Relaxed structures: W3MoS8

A uniaxial stress strained W3MoS8 along [100]. Positive strain is tensile. Indices refer to the conventional cell of the ordered crystal (Imm2). On the hexagonal axes of the simpler crystal in which Mo and W aren't told apart, [100] is of the type <11-20>. The atoms and the rest of the lattice relaxed, so that the only stress is the imposed one.

W3MoS8 (Imm2), -2% uniaxial strain along [100], relaxed in PBE+D3(BJ) (VASP):
{"group": "Imm2", "cell": {"a": 3.09, "b": 24.287, "c": 5.483}, "sites": [["Mo", "2b", 0, 0.5, 0.6681], ["S", "4d", 0, 0.065, 0.3351], ["S", "4d", 0, 0.1848, 0.6647], ["S", "4d", 0, 0.3152, 0.6648], ["S", "4d", 0, 0.435, 0.3354], ["W", "2a", 0, 0, 0.6661], ["W", "4d", 0, 0.25, 0.3329]]}

W3MoS8 (Imm2), -1% uniaxial strain along [100], relaxed in PBE+D3(BJ) (VASP):
{"group": "Imm2", "cell": {"a": 3.121, "b": 24.256, "c": 5.472}, "sites": [["Mo", "2b", 0, 0.5, 0.3321], ["S", "4d", 0, 0.0649, 0.6657], ["S", "4d", 0, 0.1849, 0.3344], ["S", "4d", 0, 0.3151, 0.3343], ["S", "4d", 0, 0.4351, 0.6656], ["W", "2a", 0, 0, 0.3341], ["W", "4d", 0, 0.25, 0.6669]]}

W3MoS8 (Imm2), +1% uniaxial strain along [100], relaxed in PBE+D3(BJ) (VASP):
{"group": "Imm2", "cell": {"a": 3.184, "b": 24.192, "c": 5.449}, "sites": [["Mo", "2b", 0, 0.5, 0.3328], ["S", "4d", 0, 0.0647, 0.6676], ["S", "4d", 0, 0.1851, 0.3324], ["S", "4d", 0, 0.3149, 0.3323], ["S", "4d", 0, 0.4353, 0.6677], ["W", "2a", 0, 0, 0.3346], ["W", "4d", 0, 0.25, 0.6664]]}

W3MoS8 (Imm2), +2% uniaxial strain along [100], relaxed in PBE+D3(BJ) (VASP):
{"group": "Imm2", "cell": {"a": 3.216, "b": 24.161, "c": 5.437}, "sites": [["Mo", "2b", 0, 0.5, 0.3331], ["S", "4d", 0, 0.0646, 0.6687], ["S", "4d", 0, 0.1852, 0.3313], ["S", "4d", 0, 0.3148, 0.3312], ["S", "4d", 0, 0.4354, 0.6688], ["W", "2a", 0, 0, 0.3348], ["W", "4d", 0, 0.25, 0.6661]]}

W3MoS8 (Imm2), +2% uniaxial strain along [100], other dimensions held, relaxed in PBE+D3(BJ) (VASP):
{"group": "Imm2", "cell": {"a": 3.216, "b": 24.225, "c": 5.461}, "sites": [["Mo", "2b", 0, 0.5, 0.3329], ["S", "4d", 0, 0.0644, 0.6682], ["S", "4d", 0, 0.1854, 0.3317], ["S", "4d", 0, 0.3146, 0.3316], ["S", "4d", 0, 0.4357, 0.6684], ["W", "2a", 0, 0, 0.3347], ["W", "4d", 0, 0.25, 0.6662]]}
